Crystal record: ScNaNb2O7 (C2)

ScNaNb2O7 was derived from ScAgV2O7 (C2) by replacing Ag by Na, then replacing V by Nb.

We optimised the atoms and lattice with plane-wave HSE06 in VASP, keeping the symmetry. We then ran mBJ (VASP) on the result. For comparison we relaxed it with r2SCAN (VASP) and the machine-learned potential PET-OMat-S.

Computing times, on virtual CPUs of a shared Intel Xeon server
Method | k-points | One run
HSE06 (VASP) | 3×3×3 | 8 min on 16 CPUs
r2SCAN (VASP) | 5×5×5 | 5 min on 2 CPUs
mBJ (VASP) | 5×5×5 | 28 min on 1 CPU
DSH (VASP) | 3×3×3 | 8.1 min on 16 CPUs
HSE06+BSE (VASP) | 4×4×5 | 20 min on 16 CPUs
PET-OMat-S | n/a | under 1 s on 1 CPU
One run is the wall time to compute the 11-atom cell from scratch, at fixed geometry with those k-points, plus any analysis of its bands, orbitals and charges, which differs between methods. One run of DSH (VASP) leaves out the run for its permittivity. Semilocal runs correct the energies, forces and stresses of HSE06 (VASP) for a coarse k-mesh, and a single run's time leaves them out. The time of a method with +BSE in its name includes its semilocal bands and screening, but not the run whose gap it borrows.

The HSE06 k-mesh is coarse, which can put its gap about 0.05 eV off.

{"space_group": "C2 (No. 5)", "abc_angstrom": [6.628, 9.208, 5.348], "angles": [90, 101.35, 90], "sites": [["O", "2b", 0, 0.2416, 0.5], ["O", "4c", 0.0671, 0.7769, 0.2877], ["O", "4c", 0.1886, 0.4508, 0.2265], ["O", "4c", 0.2435, 0.125, 0.1696], ["Sc", "2a", 0, 0.6014, 0], ["Nb", "4c", 0.2497, 0.2774, 0.3876], ["Na", "2a", 0, 0.9713, 0]]}

Na has 6 O at 2.20 to 2.60 Å; Sc has 6 O at 2.09 to 2.21 Å; Nb has 5 O at 1.82 to 2.27 Å.

Property | Method and value
Band gap (eV) | HSE06 gives 5.51, r2SCAN gives 4.30, mBJ gives 4.67
Formation energy (eV/atom) | HSE06 gives −2.959, r2SCAN gives −3.069
Volume per atom (Å³) | HSE06 gives 14.54, r2SCAN gives 14.55, PET-OMat-S gives 15.17
Bulk modulus (GPa) | PET-OMat-S gives 92

In HSE06 the gap is indirect. The hybrid DSH in the program VASP disagrees on the band gap, giving 7.00 eV. Excitons were added by the Bethe-Salpeter equation (HSE06+BSE, in VASP), on PBEsol bands moved rigidly to the gap of HSE06. In tests, such excitons' binding energies lay up to 35% above those of published calculations. The ions are held still. In a polar crystal their screening weakens the real binding, at times severalfold if it is well under 1 eV. The equation's k-mesh and limited bands can put its refractive index 5% off, or 10% near the absorption edge. HSE06's gap is often 1 to 3 eV too narrow in a wide-gap crystal, and about 1 eV in a thin film, which puts the excitons too low by as much, and an index up to 15% too high. In HSE06+BSE, the lowest direct exciton's binding energy is 1.28 eV, the lowest bright exciton's energy is 4.33 eV and the mean refractive index at 589 nm is 2.08. The binding energy counts from the smallest direct gap, and that exciton is bright.

At 0 K, PET-OMat-S finds no imaginary vibration in a supercell of 22 atoms.